Relaxed structures: Zn2SeS

One point defect at a time was put into Zn2SeS: S vacancy (site 2 of 2); S-on-Se antisite (site 1 of 2). The perfect cell has 32 atoms. Its lattice was held, and the atoms relaxed.

A neutral S vacancy (site 2 of 2) in Zn2SeS (P3m1), 32-atom cell, relaxed in r2SCAN:
31
Lattice="3.903 0 6.7602 3.903 0 -6.7602 0 12.8209 0" pbc="T T T"
Zn 4.398 5.834 -4.797
Zn 3.86 0.146 -4.487
Se 3.953 8.523 -4.54
S 3.787 2.457 -4.444
S 3.957 5.508 -2.301
Zn 3.934 9.593 -2.347
Zn 3.814 3.161 -2.188
Se 3.853 12.051 -2.236
Zn 2.001 6.371 -1.519
Zn 5.823 0.108 -1.113
Zn 1.923 0.206 -1.074
S 5.803 2.446 -1.102
Zn 5.817 6.309 -1.11
Se 1.98 8.742 -1.141
Se 5.871 8.755 -1.141
S 1.876 2.555 -0.987
S 5.918 5.508 1.097
Zn 5.947 9.593 1.14
Se 1.906 12.046 1.148
Zn 5.75 3.16 1.164
Zn 1.902 9.606 1.151
Se 5.811 12.051 1.154
Zn 1.722 3.702 1.254
Zn 3.839 0.206 2.244
S 3.741 2.555 2.242
Se 3.925 8.742 2.229
Zn 4.264 6.372 2.4
Zn 3.878 3.132 4.516
S 3.887 5.524 4.511
Zn 3.918 9.651 4.494
Se 3.897 12.102 4.506

A neutral S vacancy (site 2 of 2) in Zn2SeS (P3m1), 32-atom cell, relaxed in PBEsol:
31
Lattice="3.8789 0 6.7185 3.8789 0 -6.7185 0 12.7472 0" pbc="T T T"
Zn 4.363 5.813 -4.763
Zn 3.838 0.155 -4.46
Se 3.925 8.457 -4.511
S 3.775 2.456 -4.423
S 3.935 5.479 -2.298
Zn 3.906 9.535 -2.333
Zn 3.795 3.147 -2.177
Se 3.828 11.982 -2.225
Zn 1.983 6.318 -1.486
Zn 5.788 0.106 -1.107
Zn 1.913 0.211 -1.067
S 5.768 2.431 -1.095
Zn 5.781 6.27 -1.102
Se 1.967 8.688 -1.13
Se 5.834 8.705 -1.133
S 1.869 2.547 -0.978
S 5.892 5.479 1.093
Zn 5.909 9.535 1.135
Zn 1.886 9.55 1.146
Se 1.895 11.978 1.141
Se 5.776 11.982 1.149
Zn 5.719 3.147 1.154
Zn 1.725 3.68 1.239
Zn 3.816 0.211 2.229
S 3.718 2.547 2.223
Se 3.898 8.688 2.213
Zn 4.212 6.318 2.377
Zn 3.853 3.112 4.489
S 3.854 5.483 4.489
Zn 3.896 9.593 4.464
Se 3.877 12.034 4.476

A neutral S-on-Se antisite (site 1 of 2) in Zn2SeS (P3m1), 32-atom cell, relaxed in r2SCAN:
{"group": "P3m1", "cell": {"a": 7.806, "c": 12.821}, "sites": [["S", "1a", 0, 0, 0.1933], ["S", "1a", 0, 0, 0.6822], ["S", "1c", "2/3", "1/3", 0.4322], ["S", "3d", 0.001, 0.5005, 0.1926], ["S", "3d", 0.1658, 0.3315, 0.4348], ["Se", "1c", "2/3", "1/3", 0.9415], ["Se", "3d", 0.0004, 0.5002, 0.6818], ["Se", "3d", 0.166, 0.3319, 0.9396], ["Zn", "1a", 0, 0, 0.0114], ["Zn", "1a", 0, 0, 0.4969], ["Zn", "1c", "2/3", "1/3", 0.2492], ["Zn", "1c", "2/3", "1/3", 0.7503], ["Zn", "3d", 0.0011, 0.5005, 0.0099], ["Zn", "3d", 0.1618, 0.3236, 0.7476], ["Zn", "3d", 0.1664, 0.3327, 0.2514], ["Zn", "3d", 0.5003, 0.0006, 0.4901]]}

A neutral S-on-Se antisite (site 1 of 2) in Zn2SeS (P3m1), 32-atom cell, relaxed in PBEsol:
{"group": "P3m1", "cell": {"a": 7.758, "c": 12.747}, "sites": [["S", "1a", 0, 0, 0.1936], ["S", "1a", 0, 0, 0.682], ["S", "1c", "2/3", "1/3", 0.4322], ["S", "3d", 0.001, 0.5005, 0.1928], ["S", "3d", 0.1657, 0.3315, 0.4348], ["Se", "1c", "2/3", "1/3", 0.9415], ["Se", "3d", 0.0006, 0.5003, 0.6816], ["Se", "3d", 0.1659, 0.3319, 0.9395], ["Zn", "1a", 0, 0, 0.0118], ["Zn", "1a", 0, 0, 0.4968], ["Zn", "1c", "2/3", "1/3", 0.2491], ["Zn", "1c", "2/3", "1/3", 0.7503], ["Zn", "3d", 0.0012, 0.5006, 0.0102], ["Zn", "3d", 0.1616, 0.3232, 0.7476], ["Zn", "3d", 0.1664, 0.3327, 0.2514], ["Zn", "3d", 0.5003, 0.0006, 0.4898]]}
